Relaxed structures: Sn2Ge5Si

A uniaxial stress strained Sn2Ge5Si along [0001]. Positive strain is tensile. Indices refer to the conventional cell of the ordered crystal (P3m1). The atoms and the rest of the lattice relaxed, so that the only stress is the imposed one.

Sn2Ge5Si (P3m1), relaxed in PBEsol (VASP):
{"group": "P3m1", "cell": {"a": 4.145, "c": 13.591}, "sites": [["Ge", "1a", 0, 0, 0.0809], ["Ge", "1a", 0, 0, 0.4047], ["Ge", "1a", 0, 0, 0.9013], ["Ge", "1b", "1/3", "2/3", 0.845], ["Ge", "1c", "2/3", "1/3", 0.3489], ["Si", "1b", "1/3", "2/3", 0.6667], ["Sn", "1a", 0, 0, 0.5992], ["Sn", "1c", "2/3", "1/3", 0.1534]]}

Sn2Ge5Si (P3m1), relaxed in LDA (GPAW):
{"group": "P3m1", "cell": {"a": 4.109, "c": 13.469}, "sites": [["Ge", "1a", 0, 0, 0.0815], ["Ge", "1a", 0, 0, 0.4047], ["Ge", "1a", 0, 0, 0.9015], ["Ge", "1b", "1/3", "2/3", 0.8451], ["Ge", "1c", "2/3", "1/3", 0.3488], ["Si", "1b", "1/3", "2/3", 0.6663], ["Sn", "1a", 0, 0, 0.5988], ["Sn", "1c", "2/3", "1/3", 0.1535]]}

Sn2Ge5Si (P3m1), relaxed in LAK (VASP):
{"group": "P3m1", "cell": {"a": 4.228, "c": 13.9}, "sites": [["Ge", "1a", 0, 0, 0.0804], ["Ge", "1a", 0, 0, 0.4062], ["Ge", "1a", 0, 0, 0.9016], ["Ge", "1b", "1/3", "2/3", 0.843], ["Ge", "1c", "2/3", "1/3", 0.3485], ["Si", "1b", "1/3", "2/3", 0.6669], ["Sn", "1a", 0, 0, 0.6011], ["Sn", "1c", "2/3", "1/3", 0.1524]]}

Sn2Ge5Si (P3m1), +0.75% uniaxial strain along [0001], relaxed in PBEsol (VASP):
{"group": "P3m1", "cell": {"a": 4.14, "c": 13.689}, "sites": [["Ge", "1a", 0, 0, 0.0805], ["Ge", "1a", 0, 0, 0.405], ["Ge", "1a", 0, 0, 0.9015], ["Ge", "1b", "1/3", "2/3", 0.8447], ["Ge", "1c", "2/3", "1/3", 0.3487], ["Si", "1b", "1/3", "2/3", 0.6671], ["Sn", "1a", 0, 0, 0.599], ["Sn", "1c", "2/3", "1/3", 0.1536]]}

Sn2Ge5Si (P3m1), +0.75% uniaxial strain along [0001], relaxed in LDA (GPAW):
{"group": "P3m1", "cell": {"a": 4.104, "c": 13.572}, "sites": [["Ge", "1a", 0, 0, 0.081], ["Ge", "1a", 0, 0, 0.405], ["Ge", "1a", 0, 0, 0.9017], ["Ge", "1b", "1/3", "2/3", 0.8448], ["Ge", "1c", "2/3", "1/3", 0.3485], ["Si", "1b", "1/3", "2/3", 0.6667], ["Sn", "1a", 0, 0, 0.5986], ["Sn", "1c", "2/3", "1/3", 0.1538]]}

Sn2Ge5Si (P3m1), +0.75% uniaxial strain along [0001], relaxed in LAK (VASP):
{"group": "P3m1", "cell": {"a": 4.223, "c": 13.998}, "sites": [["Ge", "1a", 0, 0, 0.0801], ["Ge", "1a", 0, 0, 0.4065], ["Ge", "1a", 0, 0, 0.9017], ["Ge", "1b", "1/3", "2/3", 0.8427], ["Ge", "1c", "2/3", "1/3", 0.3482], ["Si", "1b", "1/3", "2/3", 0.6672], ["Sn", "1a", 0, 0, 0.601], ["Sn", "1c", "2/3", "1/3", 0.1525]]}

Sn2Ge5Si (P3m1), +1.5% uniaxial strain along [0001], relaxed in PBEsol (VASP):
{"group": "P3m1", "cell": {"a": 4.136, "c": 13.791}, "sites": [["Ge", "1a", 0, 0, 0.0801], ["Ge", "1a", 0, 0, 0.4054], ["Ge", "1a", 0, 0, 0.9016], ["Ge", "1b", "1/3", "2/3", 0.8443], ["Ge", "1c", "2/3", "1/3", 0.3485], ["Si", "1b", "1/3", "2/3", 0.6674], ["Sn", "1a", 0, 0, 0.5989], ["Sn", "1c", "2/3", "1/3", 0.1538]]}

Sn2Ge5Si (P3m1), +1.5% uniaxial strain along [0001], relaxed in LDA (GPAW):
{"group": "P3m1", "cell": {"a": 4.099, "c": 13.673}, "sites": [["Ge", "1a", 0, 0, 0.0807], ["Ge", "1a", 0, 0, 0.4054], ["Ge", "1a", 0, 0, 0.902], ["Ge", "1b", "1/3", "2/3", 0.8445], ["Ge", "1c", "2/3", "1/3", 0.3482], ["Si", "1b", "1/3", "2/3", 0.667], ["Sn", "1a", 0, 0, 0.5984], ["Sn", "1c", "2/3", "1/3", 0.154]]}

Sn2Ge5Si (P3m1), +1.5% uniaxial strain along [0001], relaxed in LAK (VASP):
{"group": "P3m1", "cell": {"a": 4.221, "c": 14.102}, "sites": [["Ge", "1a", 0, 0, 0.0802], ["Ge", "1a", 0, 0, 0.4064], ["Ge", "1a", 0, 0, 0.9024], ["Ge", "1b", "1/3", "2/3", 0.8432], ["Ge", "1c", "2/3", "1/3", 0.3475], ["Si", "1b", "1/3", "2/3", 0.6677], ["Sn", "1a", 0, 0, 0.6005], ["Sn", "1c", "2/3", "1/3", 0.1521]]}

Sn2Ge5Si (P3m1), +2.25% uniaxial strain along [0001], relaxed in PBEsol (VASP):
{"group": "P3m1", "cell": {"a": 4.131, "c": 13.893}, "sites": [["Ge", "1a", 0, 0, 0.0797], ["Ge", "1a", 0, 0, 0.4057], ["Ge", "1a", 0, 0, 0.9018], ["Ge", "1b", "1/3", "2/3", 0.844], ["Ge", "1c", "2/3", "1/3", 0.3483], ["Si", "1b", "1/3", "2/3", 0.6677], ["Sn", "1a", 0, 0, 0.5987], ["Sn", "1c", "2/3", "1/3", 0.154]]}

Sn2Ge5Si (P3m1), +2.25% uniaxial strain along [0001], relaxed in LDA (GPAW):
{"group": "P3m1", "cell": {"a": 4.094, "c": 13.774}, "sites": [["Ge", "1a", 0, 0, 0.0803], ["Ge", "1a", 0, 0, 0.4057], ["Ge", "1a", 0, 0, 0.9022], ["Ge", "1b", "1/3", "2/3", 0.8442], ["Ge", "1c", "2/3", "1/3", 0.3479], ["Si", "1b", "1/3", "2/3", 0.6673], ["Sn", "1a", 0, 0, 0.5982], ["Sn", "1c", "2/3", "1/3", 0.1542]]}

Sn2Ge5Si (P3m1), +2.25% uniaxial strain along [0001], relaxed in LAK (VASP):
{"group": "P3m1", "cell": {"a": 4.217, "c": 14.207}, "sites": [["Ge", "1a", 0, 0, 0.08], ["Ge", "1a", 0, 0, 0.4066], ["Ge", "1a", 0, 0, 0.9024], ["Ge", "1b", "1/3", "2/3", 0.8432], ["Ge", "1c", "2/3", "1/3", 0.3472], ["Si", "1b", "1/3", "2/3", 0.6681], ["Sn", "1a", 0, 0, 0.6005], ["Sn", "1c", "2/3", "1/3", 0.1521]]}

Sn2Ge5Si (P3m1), +2.25% uniaxial strain along [0001], other dimensions held, relaxed in PBEsol (VASP):
{"group": "P3m1", "cell": {"a": 4.144, "c": 13.893}, "sites": [["Ge", "1a", 0, 0, 0.0799], ["Ge", "1a", 0, 0, 0.4056], ["Ge", "1a", 0, 0, 0.9018], ["Ge", "1b", "1/3", "2/3", 0.8441], ["Ge", "1c", "2/3", "1/3", 0.3483], ["Si", "1b", "1/3", "2/3", 0.6676], ["Sn", "1a", 0, 0, 0.5989], ["Sn", "1c", "2/3", "1/3", 0.1538]]}

Sn2Ge5Si (P3m1), +2.25% uniaxial strain along [0001], other dimensions held, relaxed in LDA (GPAW):
{"group": "P3m1", "cell": {"a": 4.109, "c": 13.774}, "sites": [["Ge", "1a", 0, 0, 0.0805], ["Ge", "1a", 0, 0, 0.4056], ["Ge", "1a", 0, 0, 0.9021], ["Ge", "1b", "1/3", "2/3", 0.8443], ["Ge", "1c", "2/3", "1/3", 0.348], ["Si", "1b", "1/3", "2/3", 0.6672], ["Sn", "1a", 0, 0, 0.5984], ["Sn", "1c", "2/3", "1/3", 0.154]]}

Sn2Ge5Si (P3m1), +2.25% uniaxial strain along [0001], other dimensions held, relaxed in LAK (VASP):
{"group": "P3m1", "cell": {"a": 4.228, "c": 14.207}, "sites": [["Ge", "1a", 0, 0, 0.0801], ["Ge", "1a", 0, 0, 0.4065], ["Ge", "1a", 0, 0, 0.9023], ["Ge", "1b", "1/3", "2/3", 0.843], ["Ge", "1c", "2/3", "1/3", 0.3475], ["Si", "1b", "1/3", "2/3", 0.6679], ["Sn", "1a", 0, 0, 0.6005], ["Sn", "1c", "2/3", "1/3", 0.1521]]}
